Trigonal CuWS2Se2 from first principles

CuWS2Se2 was modelled from SnMoS2Se2 (P-3m1; itself made from SnSe2 by substitution) by replacing Mo by W, then replacing Sn by Pb, then replacing Pb by Cu.

VASP relaxed the cell in r2SCAN+rVV10, with PBE PAW potentials (S, Cu, Se, W_sv), a 500 eV cutoff, Gaussian smearing of 0.1 eV. A copy was also relaxed with rev-vdW-DF2 (VASP).

Computing times, on virtual CPUs of a shared AMD EPYC server
Method | k-points | One run
r2SCAN+rVV10 (VASP) | 13×13×4 | not given
rev-vdW-DF2 (VASP) | 13×13×4 | not given
TM (VASP) | 13×13×4 | not given
PBEsol+DMFT (w2dynamics) | 14×14×4 | 13 min on 8 CPUs
One run is the wall time to compute the 6-atom cell from scratch, at fixed geometry with those k-points, plus any analysis of its bands, orbitals and charges, which differs between methods. DMFT's k-points and times are for primitive cells, which can have fewer atoms, and one run covers its bands and all the iterations of its loop.

A machine-learned potential finds that this structure, once disturbed, distorts and gains at least 65 meV per atom. The formation energy's elemental references include the S8 molecule. The density of states is a broadened average over interpolated bands, and can be 20% or more from the value at the Fermi level itself.

Method | Formation energy (eV/atom) | Volume per atom (Å³) | Density of states at E_F (states/eV per atom)
r2SCAN+rVV10 | −0.109 | 18.46 | 0.77
rev-vdW-DF2 | −0.119 | 18.08 | 0.78

It has no band gap in r2SCAN+rVV10, and the states at the Fermi level are mainly S p and Cu d. Dynamical mean-field theory (PBEsol+DMFT in w2dynamics; U = 9.4 eV and J = 0.98 eV on Cu d; a static U of 3 eV on S p and 3 eV on Se p) describes the paramagnet at 600 K. Such results depend on U and J, and some true Mott insulators stay metals. The paramagnet is a Fermi liquid. It has a mass enhancement of 1.0 and no large unscreened d moment.

The crystal is trigonal (P-3m1). Its primitive cell in JSON:
{"lattice_angstrom": [[3.3518, 0.0, 0.0], [-1.6759, 2.9028, 0.0], [0.0, 0.0, 11.3837]], "species": ["S", "S", "Se", "Se", "W", "Cu"], "fractional": [[0.3333, 0.6667, 0.1125], [0.6667, 0.3333, 0.8875], [0.6667, 0.3333, 0.3539], [0.3333, 0.6667, 0.6461], [0.0, 0.0, 0.5], [0.0, 0.0, 0.0]]}